Monoclinic SrCa2PbSe4 from first principles

This crystal was derived from SrCa2PbTe4 (P2/m) by replacing Te by Se.

How was it computed?
Our DFT code relaxed the cell in r2SCAN, with our DFT code's soft PAW datasets, plane waves to 500 eV, Gaussian smearing of 0.02 eV. That geometry also served for G0W0@PBEsol (VASP) and the hybrid r2SCAN50+SOC (our DFT code). A copy was also relaxed with PBEsol (our DFT code).

Computing times, on virtual CPUs of a shared AMD EPYC server
Method | k-points | One run
r2SCAN (our DFT code) | 3×5×3 | 40 s on 1 CPU
PBEsol (our DFT code) | 3×5×3 | 23 s on 1 CPU
GLLB-SC (GPAW) | 3×5×3 | not given
r2SCAN-L (VASP) | 3×5×3 | not given
HSE06 (our DFT code) | 2×3×2 | 43 s on 1 CPU
r2SCAN50+SOC (our DFT code) | 2×3×2 | 4.9 min on 2 CPUs
G0W0@PBEsol (VASP) | 2×3×2 | not given
evGW@r2SCAN (VASP) | 2×3×2 | not given
One run is the wall time to compute the 8-atom cell from scratch, at fixed geometry with those k-points, plus any analysis of its bands, orbitals and charges, which differs between methods.

The G0W0@PBEsol gap is rough, as its basis and k-mesh aren't fully converged. r2SCAN50 is a global hybrid on r2SCAN. r2SCAN50 typically makes a semiconductor's gap 2.2 eV too wide.

What does the calculation predict?
Property | Method and value
Band gap (eV) | r2SCAN gives 2.60, G0W0@PBEsol gives 3.03, PBEsol gives 2.10, r2SCAN50+SOC gives 4.59
Formation energy (eV/atom) | r2SCAN gives −1.913, PBEsol gives −1.664
Volume per atom (Å³) | r2SCAN gives 28.23, PBEsol gives 27.28
Mean static permittivity | r2SCAN gives 19.0, PBEsol gives 18.2
Bulk modulus (GPa) | PBEsol gives 51
Harmonic-mean electron mass (m_e) | r2SCAN gives 0.323

In r2SCAN the gap is indirect; the valence edge is mainly Se p. evGW@r2SCAN tends to overestimate gaps. The self-consistent evGW@r2SCAN in the program VASP gives a band gap of 3.48 eV.

What is known of its stability?
At 0 K, r2SCAN finds no imaginary vibration at the zone centre.

Where are the atoms?
Monoclinic, P2/m (No. 10), with a = 7.440 Å, b = 4.299 Å, c = 7.486 Å, β = 109.4°
Ca 1f (0, 1/2, 1/2), 1g (1/2, 0, 1/2)
Sr 1a (0, 0, 0)
Se 2m (0.246, 0, 0.736), 2n (0.255, 1/2, 0.263)
Pb 1e (1/2, 1/2, 0)

Sr has 6 Se at 3.10 Å; Ca has 6 Se at 2.99 Å; Pb has 6 Se at 3.10 Å.